Relaxed structures: Sn3PbSeS3

The Se and S atoms of Sn3PbSeS3 were arranged in different patterns on the sites that they share. All patterns used one cell of 16 atoms with 8 of these sites, and the atoms and the lattice relaxed.

Sn3PbSeS3 (Pm-3m), relaxed in r2SCAN:
{"group": "Pm-3m", "cell": {"a": 5.906}, "sites": [["Pb", "1b", 0.5, 0.5, 0.5], ["S", "3c", 0, 0.5, 0.5], ["Se", "1a", 0, 0, 0], ["Sn", "3d", 0, 0, 0.5]]}

Sn3PbSeS3 (Pm-3m), relaxed in PBEsol:
{"group": "Pm-3m", "cell": {"a": 5.837}, "sites": [["Pb", "1b", 0.5, 0.5, 0.5], ["S", "3c", 0, 0.5, 0.5], ["Se", "1a", 0, 0, 0], ["Sn", "3d", 0, 0, 0.5]]}

Sn3PbSeS3 (Immm), unstable to distortion according to a learned potential, relaxed in PBEsol:
{"group": "Immm", "cell": {"a": 8.246, "b": 8.253, "c": 11.679}, "sites": [["Pb", "4j", 0, 0.5, 0.2536], ["S", "2b", 0, 0.5, 0.5], ["S", "2c", 0, 0, 0.5], ["S", "8k", 0.25, 0.25, 0.25], ["Se", "2a", 0, 0, 0], ["Se", "2d", 0, 0.5, 0], ["Sn", "4i", 0, 0, 0.2533], ["Sn", "8n", 0.2432, 0.2498, 0.5]]}

Sn3PbSeS3 (Imma), unstable to distortion according to a learned potential, relaxed in PBEsol:
{"group": "Imma", "cell": {"a": 8.257, "b": 11.666, "c": 8.255}, "sites": [["Pb", "4e", 0, 0.25, 0.4925], ["S", "4a", 0, 0, 0], ["S", "4b", 0, 0, 0.5], ["S", "4c", 0.25, 0.25, 0.25], ["Se", "4d", 0.25, 0.25, 0.75], ["Sn", "4e", 0, 0.25, 0.0066], ["Sn", "8g", 0.25, 0.0031, 0.25]]}
